Relaxed structures: Mg4CdO5

In Mg4CdO5, one Cd atom in 4 was replaced by B or Cu. All runs used one cell of 40 atoms, in which the atoms and the lattice relaxed.

B substituting for Cd in Mg4CdO5 (I4/m), 1 in 4, relaxed in PBE:
40
Lattice="0.0213 7.0642 4.2412 7.0238 0.0213 -4.2412 -7.0238 -0.0213 -4.2412" pbc="T T T"
O -0.008 0.005 -7.667
O -2.402 0.92 -6.368
O 0.871 2.365 -6.368
O -0.008 0.005 -5.07
Mg -2.129 0.723 -4.381
O 2.659 1.281 -4.256
Mg 0.759 2.155 -4.333
O -1.25 2.655 -4.262
O -4.364 1.26 -4.24
Cd 3.547 3.501 -4.208
O 1.286 4.399 -4.241
Mg -0.72 4.863 -4.166
Mg 4.895 0.745 -4.115
O -2.273 0.748 -2.127
Mg 2.683 1.318 -2.127
Mg -4.243 1.48 -2.127
O 0.796 2.199 -2.127
Mg -1.38 2.718 -2.127
Mg 5.807 2.682 -2.127
O -3.479 3.505 -2.127
O 3.351 3.882 -2.127
Mg 1.302 4.235 -2.127
Mg -5.621 4.293 -2.127
O -0.814 4.666 -2.127
Mg -2.673 5.684 -2.127
Mg 4.374 5.691 -2.127
O 1.916 6.446 -2.127
B 0.537 6.912 -2.127
Mg -0.72 4.863 -0.088
O -1.25 2.655 0.007
Cd 3.547 3.501 -0.047
O 1.286 4.399 -0.014
O -2.678 5.796 -0.003
O 4.346 5.817 -0.01
Mg -4.823 6.291 -0.004
Mg 2.2 6.312 -0.009
Mg 0.759 2.155 0.078
O -0.78 4.789 2.114
O 2.259 6.256 2.114
Cd -0.004 7.041 2.114

Cu substituting for Cd in Mg4CdO5 (I4/m), 1 in 4, spin-polarized, relaxed in PBE:
{"group": "I4/m", "cell": {"a": 9.766, "c": 8.651}, "sites": [["Cd", "2a", 0, 0, 0], ["Cd", "4d", 0, 0.5, 0.25], ["Cu", "2b", 0, 0, 0.5], ["Mg", "8h", 0.0996, 0.7031, 0], ["Mg", "8h", 0.1003, 0.707, 0.5], ["Mg", "16i", 0.0986, 0.202, 0.2547], ["O", "4c", 0, 0.5, 0], ["O", "4e", 0, 0, 0.2708], ["O", "8h", 0.1012, 0.2116, 0.5], ["O", "8h", 0.1013, 0.2113, 0], ["O", "16i", 0.103, 0.7148, 0.2497]]}
